Computed properties of Ge2HfTiO6 (R3m)

The starting structure is that of Pb2ZrTiO6 (R3m), with Zr replaced by Hf and Pb replaced by Ge.

Our DFT code relaxed the cell in HSE06, with our DFT code's soft PAW datasets, plane waves to 420 eV, Gaussian smearing of 0.02 eV. That geometry also served for TM (VASP). A copy was also relaxed with r2SCAN (our DFT code) and the machine-learned potential MACE-MPA-0.

Computing times, on virtual CPUs of a shared AMD EPYC server
Method | k-points | One run
HSE06 (our DFT code) | 6×6×6 | 97 s on 4 CPUs
HSE06 (VASP) | 3×3×3 | not given
r2SCAN (our DFT code) | 6×6×6 | 62 s on 1 CPU
r2SCAN (our DFT code, second run) | 6×6×6 | 48 s on 1 CPU
TM (VASP) | 6×6×6 | not given
HISS (our DFT code) | 3×3×3 | 58 s on 1 CPU
MACE-MPA-0 | n/a | under 1 s on 1 CPU
One run is the wall time to compute the 10-atom cell from scratch, at fixed geometry with those k-points, plus any analysis of its bands, orbitals and charges, which differs between methods. Semilocal runs correct the energies, forces and stresses of HSE06 (VASP) for a coarse k-mesh, and a single run's time leaves them out.

TM is Tao and Mo's meta-GGA, which comes from an expansion of the density matrix. TM typically makes a semiconductor's gap 1.0 eV too narrow.

{"space_group": "R3m (No. 160, hexagonal axes)", "abc_angstrom": [5.618, 5.618, 14.36], "angles": [90, 90, 120], "sites": [["O", "9b", 0.1577, 0.3154, 0.1008], ["O", "9b", 0.0326, 0.5163, 0.2602], ["Ti", "3a", 0, 0, 0.4877], ["Ge", "3a", 0, 0, 0.1901], ["Ge", "3a", 0, 0, 0.6836], ["Hf", "3a", 0, 0, 0.988]]}

Hf has 6 O at 1.99 to 2.23 Å; Ti has 6 O at 1.87 to 2.11 Å; Ge has 3 O at 1.95 to 2.00 Å.

At 0 K, PBEsol in our DFT code finds no imaginary vibration at the zone centre.

Band gap (eV): HSE06 gives 3.50, r2SCAN gives 2.54, TM gives 2.39
Formation energy (eV/atom): HSE06 gives −2.386, r2SCAN gives −2.506, MACE-MPA-0 gives −2.497
Volume per atom (Å³): HSE06 gives 13.08, r2SCAN gives 13.12, MACE-MPA-0 gives 13.68
Bulk modulus (GPa): MACE-MPA-0 gives 99
Harmonic-mean electron mass (m_e): r2SCAN gives 1.659
Harmonic-mean hole mass (m_e): r2SCAN gives 1.63, TM gives 1.59

In HSE06 the gap is indirect. PBEsol in our DFT code disagrees on the bulk modulus, giving 127 GPa.